Monoclinic Ni2Cl5F3 from first principles

This crystal was derived from PdF4 (Fdd2) by replacing 62.5% of the F by Cl in an ordered pattern, then replacing Pd by Ni.

Structure relaxed by PBEsol in our DFT code. Also run on that structure: G0W0@r2SCAN (VASP).

Computing times, on virtual CPUs of a shared AMD EPYC server
Method | k-points | One run
PBEsol (our DFT code) | 6×6×7 | 4 min on 1 CPU
r2SCAN (our DFT code) | 6×6×7 | 2.2 min on 2 CPUs
HSE06 (our DFT code) | 6×6×7 | 2.3 min on 16 CPUs
G0W0@r2SCAN (VASP) | 3×3×3 | not given
evGW@r2SCAN (VASP) | 2×2×3 | not given
One run is the wall time to compute the 10-atom cell from scratch, at fixed geometry with those k-points, plus any analysis of its bands, orbitals and charges, which differs between methods.

An atom moved by 2.7 Å as the cell relaxed, so its bonds may not be those that it was built with. A machine-learned potential finds that this structure, once disturbed, distorts and gains at least 63 meV per atom. The G0W0@r2SCAN gap is rough, as its basis and k-mesh aren't fully converged. Bulk Ni2Cl5F3 was computed with parallel spins. At its relaxed geometry under PBEsol, the lower of two antiparallel starts ends about 15 meV per magnetic atom lower, so the moment, gap and stability given are not the ground state's.

Monoclinic, Cm (No. 8), with a = 10.545 Å, b = 7.512 Å, c = 7.444 Å, β = 134.3°
Cl 4b (0.3734, 0.188, 0.347), 4b (0.3601, 0.360, 0.882), 2a (0.8572, 0, 0.332)
F 2a (0.0997, 0, 0.842), 2a (0.3686, 0, 0.898), 2a (0.1704, 0, 0.431)
Ni 2a (0.1468, 0, 0.146), 2a (0.1364, 0, 0.639)

Property | Method and value
Band gap (eV) | PBEsol gives 0.22, G0W0@r2SCAN gives 1.73
Formation energy (eV/atom) | PBEsol gives −0.689
Spin moment per atom (μB) | PBEsol gives 0.20
Volume per atom (Å³) | PBEsol gives 21.10
Highest TO phonon at Γ (cm⁻¹) | PBEsol gives 584

The PBEsol gap is so narrow that the bands may be crossed or inverted. The machine-learned potential MACE-MPA-0 has no result, as it relaxes the crystal to another structure. PBEsol+DMFT in the program w2dynamics has no result, as its Monte Carlo chains stayed in different states.

At 0 K, PBEsol finds it unstable in this magnetic order. r2SCAN in our DFT code and the hybrid HSE06 in our DFT code relax the crystal into a higher symmetry, or very nearly so.